Relaxed structures: TaNbC2

In TaNbC2, every Nb atom was replaced by Mo or Hf. Each began in the structure of TaNbC2, and the atoms and the lattice relaxed within its symmetry.

TaNbC2 (P-3m1), relaxed in PBEsol (VASP):
{"group": "P-3m1", "cell": {"a": 3.111, "c": 5.524}, "sites": [["C", "2d", "1/3", "2/3", 0.254], ["Nb", "1a", 0, 0, 0], ["Ta", "1b", 0, 0, 0.5]]}

TaNbC2 (P-3m1), relaxed in LDA (GPAW):
{"group": "P-3m1", "cell": {"a": 3.086, "c": 5.486}, "sites": [["C", "2d", "1/3", "2/3", 0.2539], ["Nb", "1a", 0, 0, 0], ["Ta", "1b", 0, 0, 0.5]]}

TaNbC2 (P-3m1), relaxed in PBE (CP2K):
{"group": "P-3m1", "cell": {"a": 3.138, "c": 5.562}, "sites": [["C", "2d", "1/3", "2/3", 0.2575], ["Nb", "1a", 0, 0, 0], ["Ta", "1b", 0, 0, 0.5]]}

TaMoC2 (P-3m1), relaxed in LDA (GPAW):
{"group": "P-3m1", "cell": {"a": 2.955, "c": 5.63}, "sites": [["C", "2d", "1/3", "2/3", 0.2434], ["Mo", "1a", 0, 0, 0], ["Ta", "1b", 0, 0, 0.5]]}

TaHfC2 (P-3m1), relaxed in PBE (CP2K):
{"group": "P-3m1", "cell": {"a": 3.196, "c": 5.611}, "sites": [["C", "2d", "1/3", "2/3", 0.2615], ["Hf", "1a", 0, 0, 0], ["Ta", "1b", 0, 0, 0.5]]}

TaMoC2 (P-3m1), held on the lattice of TaNbC2, relaxed in PBEsol (VASP):
{"group": "P-3m1", "cell": {"a": 3.111, "c": 5.524}, "sites": [["C", "2d", "1/3", "2/3", 0.2453], ["Mo", "1a", 0, 0, 0], ["Ta", "1b", 0, 0, 0.5]]}

TaMoC2 (P-3m1), held on the lattice of TaNbC2, relaxed in LDA (GPAW):
{"group": "P-3m1", "cell": {"a": 3.086, "c": 5.486}, "sites": [["C", "2d", "1/3", "2/3", 0.2453], ["Mo", "1a", 0, 0, 0], ["Ta", "1b", 0, 0, 0.5]]}
